Crystal record: Zn2Cl3Br (Pmm2)

The starting structure is a calculated one from the Open Quantum Materials Database.

Method
Structure relaxed by r2SCAN+D3(BJ) in our DFT code. Relaxed separately: the hybrid HSE06+D3(BJ) (our DFT code) and rVV10 (our DFT code).

Computing times, on virtual CPUs of a shared AMD EPYC server
Method | k-points | One run
r2SCAN+D3(BJ) (our DFT code) | 6×6×2 | 35 s on 1 CPU
r2SCAN+D3(BJ) (VASP) | 6×6×2 | not given
rVV10 (our DFT code) | 6×6×2 | 25 s on 1 CPU
GLLB-SC (GPAW) | 6×6×2 | not given
MGGAC (VASP) | 6×6×2 | not given
TPSSh (VASP) | 4×4×1 | not given
HSE06+D3(BJ) (our DFT code) | 5×5×2 | 60 s on 1 CPU
HSE06+D3(BJ) (VASP) | 5×5×2 | not given
One run is the wall time to compute the 6-atom cell from scratch, at fixed geometry with those k-points, plus any analysis of its bands, orbitals and charges, which differs between methods. Semilocal runs correct the energies, forces and stresses of HSE06+D3(BJ) (our DFT code) and HSE06+D3(BJ) (VASP) for a coarse k-mesh, and a single run's time leaves them out.

The formation energy's elemental references include the Br2 molecule. HSE06+D3(BJ) (our DFT code): In tests on layered crystals, this functional made a layer's own lattice about 1% too small, and put the layers about 3% too close. The HSE06+D3(BJ) k-mesh is coarse, which can put its gap about 0.05 eV off.

Structure
The crystal is orthorhombic (Pmm2). Its primitive cell in extended XYZ format, in Å:
6
Lattice="3.6962 0 0 0 3.7413 0 0 0 10.7983" pbc="T T T"
Cl 0 1.871 3.962
Cl 1.848 0 1.396
Cl 1.848 0 6.602
Zn 0 0 0.058
Zn 1.848 1.871 5.29
Br 0 1.871 9.35

Stability
At 0 K, r2SCAN+D3(BJ) finds no imaginary vibration at the zone centre.

Properties
Property | Method and value
Band gap (eV) | r2SCAN+D3(BJ) gives 3.62, HSE06+D3(BJ) gives 4.40, rVV10 gives 2.55
Formation energy (eV/atom) | r2SCAN+D3(BJ) gives −1.351, HSE06+D3(BJ) gives −1.308, rVV10 gives −1.261
Volume per atom (Å³) | r2SCAN+D3(BJ) gives 24.89, HSE06+D3(BJ) gives 24.76, rVV10 gives 25.22
Bulk modulus (GPa) | HSE06+D3(BJ) gives 20, rVV10 gives 22
Harmonic-mean electron mass (m_e) | r2SCAN+D3(BJ) gives 0.364, HSE06+D3(BJ) gives 0.351, rVV10 gives 0.325

In r2SCAN+D3(BJ) the gap is indirect; the valence edge is mainly Br p. Local-orbital LDA in the program SIESTA disagrees on the volume per atom, giving 22.85 Å³. LDA in the program Quantum ESPRESSO disagrees on the volume per atom, giving 22.89 Å³. The cohesive energies that follow leave out zero-point motion and spin-orbit coupling. Auxiliary-field quantum Monte Carlo (AFQMC, in our DFT code with VASP) gives a cohesive energy of 2.69 ± 0.10 eV/atom at the r2SCAN+D3(BJ) geometry, while PBEsol gives 2.68, r2SCAN gives 2.64, Hartree-Fock gives 1.88 and the RPA on Hartree-Fock's orbitals gives 2.52.